Relaxed structures: Fe3Co3Pb2C2

Biaxial strain was applied to Fe3Co3Pb2C2 in the (100) plane. Positive strain is tensile. The atoms and the rest of the lattice relaxed, so that the only stress is the imposed one.

Fe3Co3Pb2C2 (Pmmm), +0.5% biaxial strain in the (100) plane, spin-polarized, relaxed in PBEsol (Quantum ESPRESSO):
{"group": "Pmmm", "cell": {"a": 3.834, "b": 3.883, "c": 7.773}, "sites": [["C", "1f", 0.5, 0.5, 0], ["C", "1h", 0.5, 0.5, 0.5], ["Co", "1b", 0.5, 0, 0], ["Co", "1d", 0.5, 0, 0.5], ["Co", "1e", 0, 0.5, 0], ["Fe", "1g", 0, 0.5, 0.5], ["Fe", "2t", 0.5, 0.5, 0.2503], ["Pb", "2q", 0, 0, 0.2487]]}

Fe3Co3Pb2C2 (Pmmm), +1% biaxial strain in the (100) plane, spin-polarized, relaxed in PBEsol (Quantum ESPRESSO):
{"group": "Pmmm", "cell": {"a": 3.823, "b": 3.902, "c": 7.812}, "sites": [["C", "1f", 0.5, 0.5, 0], ["C", "1h", 0.5, 0.5, 0.5], ["Co", "1b", 0.5, 0, 0], ["Co", "1d", 0.5, 0, 0.5], ["Co", "1e", 0, 0.5, 0], ["Fe", "1g", 0, 0.5, 0.5], ["Fe", "2t", 0.5, 0.5, 0.2506], ["Pb", "2q", 0, 0, 0.2486]]}

Fe3Co3Pb2C2 (Pmmm), +1.5% biaxial strain in the (100) plane, spin-polarized, relaxed in PBEsol (Quantum ESPRESSO):
{"group": "Pmmm", "cell": {"a": 3.809, "b": 3.922, "c": 7.85}, "sites": [["C", "1f", 0.5, 0.5, 0], ["C", "1h", 0.5, 0.5, 0.5], ["Co", "1b", 0.5, 0, 0], ["Co", "1d", 0.5, 0, 0.5], ["Co", "1e", 0, 0.5, 0], ["Fe", "1g", 0, 0.5, 0.5], ["Fe", "2t", 0.5, 0.5, 0.2508], ["Pb", "2q", 0, 0, 0.2485]]}

Fe3Co3Pb2C2 (Pmmm), +1.5% biaxial strain in the (100) plane, other dimensions held, spin-polarized, relaxed in PBEsol (Quantum ESPRESSO):
{"group": "Pmmm", "cell": {"a": 3.847, "b": 3.922, "c": 7.85}, "sites": [["C", "1f", 0.5, 0.5, 0], ["C", "1h", 0.5, 0.5, 0.5], ["Co", "1b", 0.5, 0, 0], ["Co", "1d", 0.5, 0, 0.5], ["Co", "1e", 0, 0.5, 0], ["Fe", "1g", 0, 0.5, 0.5], ["Fe", "2t", 0.5, 0.5, 0.2507], ["Pb", "2q", 0, 0, 0.2483]]}
